Crystal record: Y2Zn4AlGa3 (C222)

Y2Zn4AlGa3 was modelled from YZn2Ga2 (I4/mmm) by replacing 25% of the Ga by Al in an ordered pattern.

The DFT code relaxed the cell in r2SCAN, with the DFT code's soft PAW datasets, plane waves to 500 eV, Gaussian smearing of 0.1 eV. A copy was also relaxed with PBEsol and the machine-learned potential MACE-MPA-0.

Computing times, on virtual CPUs of a shared AMD EPYC server
Method | k-points | One run
r2SCAN | 7×6×7 | 1.9 min on 1 CPU
PBEsol | 7×6×7 | 56 s on 1 CPU
r2SCAN+rVV10 | 7×6×7 | 66 s on 1 CPU
MACE-MPA-0 | n/a | under 1 s on 1 CPU
One run is the wall time to compute the 10-atom cell from scratch, at fixed geometry with those k-points, plus any analysis of its bands, orbitals and charges, which differs between methods.

The density of states is a broadened average over interpolated bands, and can be 20% or more from the value at the Fermi level itself.

Formation energy (eV/atom): r2SCAN gives −0.479, PBEsol gives −0.449, MACE-MPA-0 gives −0.421
Volume per atom (Å³): r2SCAN gives 17.94, PBEsol gives 17.59, MACE-MPA-0 gives 18.49
Bulk modulus (GPa): PBEsol gives 88, MACE-MPA-0 gives 85
Density of states within 0.4 eV of E_F (states/eV per atom): r2SCAN gives 0.23, PBEsol gives 0.25
Shear modulus (GPa): PBEsol gives 52, MACE-MPA-0 gives 46
Debye temperature from elasticity (K): PBEsol gives 363, MACE-MPA-0 gives 345

It has no band gap in r2SCAN.

At 0 K, r2SCAN finds no imaginary vibration at the zone centre.

The crystal is orthorhombic (C222). Its primitive cell in fractional coordinates:
a, b, c = 5.766, 5.737, 6.141 Å; α, β, γ = 90°, 118°, 90°
Zn 0.1093 0.4995 0.2184
Zn 0.6091 0.0005 0.2184
Zn 0.3909 0.0005 0.7816
Zn 0.8907 0.4995 0.7816
Al 0 0.75 0.5
Ga 0.5 0.25 0.5
Ga 0.5 0.75 0.5
Ga 0 0.25 0.5
Y 0 0.0001 0
Y 0.5 0.4999 0